Relaxed structures: HfSTe

A second layer was laid on a sheet of HfSTe, in different stackings. The atoms and the in-plane lattice relaxed, and the threefold axis kept the layers from sliding.

A sheet of HfSTe, relaxed in PBE+D3(BJ) (GPAW):
3
Lattice="3.7591 0 0 -1.8795 3.2555 0 0 0 16.2389" pbc="T T F"
S 0 2.17 6.511
Hf 1.88 1.085 7.824
Te 0 0 9.735

A sheet of HfSTe, two layers, parallel, S over S, relaxed in PBE+D3(BJ) (GPAW):
6
Lattice="3.7478 0 0 -1.8739 3.2457 0 0 0 22.4493" pbc="T T F"
S 0 0 6.476
Hf 0 2.164 7.798
Te 1.874 1.082 9.708
S 0 0 12.737
Hf 0 2.164 14.06
Te 1.874 1.082 15.972

A sheet of HfSTe, two layers, turned 180°, S over Hf, relaxed in PBE+D3(BJ) (GPAW):
6
Lattice="3.7483 0 0 -1.8741 3.2461 0 0 0 22.4493" pbc="T T F"
S 0 0 6.446
Hf 0 2.164 7.766
Te 1.874 1.082 9.678
S 0 2.164 12.768
Hf 0 0 14.09
Te 1.874 1.082 16.003

A sheet of HfSTe, two layers, turned 180°, S over S, relaxed in PBE+D3(BJ) (GPAW):
6
Lattice="3.7529 0 0 -1.8765 3.2501 0 0 0 22.4493" pbc="T T F"
S 0 0 6.436
Hf 0 2.167 7.754
Te 1.876 1.083 9.663
S 0 0 12.785
Hf 1.876 1.083 14.101
Te 0 2.167 16.013

A sheet of HfSTe, two layers, turned 180°, S over Te, relaxed in PBE+D3(BJ) (GPAW):
6
Lattice="3.7495 0 0 -1.8748 3.2472 0 0 0 23.1493" pbc="T T F"
S 0 0 6.528
Hf 0 2.165 7.849
Te 1.875 1.082 9.76
S 1.875 1.082 13.388
Hf 0 2.165 14.706
Te 0 0 16.62
